Relaxed structures: ScGa2BP4

Hydrostatic pressure was applied to ScGa2BP4. The atoms and the lattice relaxed at each pressure.

ScGa2BP4 (Pm), relaxed in PBEsol (CP2K):
{"group": "Pm", "cell": {"a": 6.318, "b": 3.669, "c": 6.591, "beta": 90.31}, "sites": [["B", "1b", 0.4984, 0.5, 0.8241], ["Ga", "1a", 0.495, 0, 0.3282], ["Ga", "1a", 0.9964, 0, 0.6915], ["P", "1a", 0.1265, 0, 0.3662], ["P", "1a", 0.6119, 0, 0.689], ["P", "1b", 0.1822, 0.5, 0.8276], ["P", "1b", 0.595, 0.5, 0.1189], ["Sc", "1b", 0.9946, 0.5, 0.1545]]}

ScGa2BP4 (Pm), at 4 GPa, relaxed in PBE (VASP):
{"group": "Pm", "cell": {"a": 6.274, "b": 3.632, "c": 6.537, "beta": 90.15}, "sites": [["B", "1b", 0.4984, 0.5, 0.1819], ["Ga", "1a", 0.4953, 0, 0.6777], ["Ga", "1a", 0.9949, 0, 0.3004], ["P", "1a", 0.1276, 0, 0.6273], ["P", "1a", 0.6112, 0, 0.316], ["P", "1b", 0.1835, 0.5, 0.1676], ["P", "1b", 0.5955, 0.5, 0.8889], ["Sc", "1b", 0.9935, 0.5, 0.8402]]}

ScGa2BP4 (Pm), at 8 GPa, relaxed in PBE (VASP):
{"group": "Pm", "cell": {"a": 6.213, "b": 3.567, "c": 6.429, "beta": 90.79}, "sites": [["B", "1b", 0.4976, 0.5, 0.1905], ["Ga", "1a", 0.4977, 0, 0.6838], ["Ga", "1a", 0.9902, 0, 0.2912], ["P", "1a", 0.1319, 0, 0.6194], ["P", "1a", 0.6104, 0, 0.3237], ["P", "1b", 0.1838, 0.5, 0.1608], ["P", "1b", 0.5974, 0.5, 0.8985], ["Sc", "1b", 0.991, 0.5, 0.8322]]}
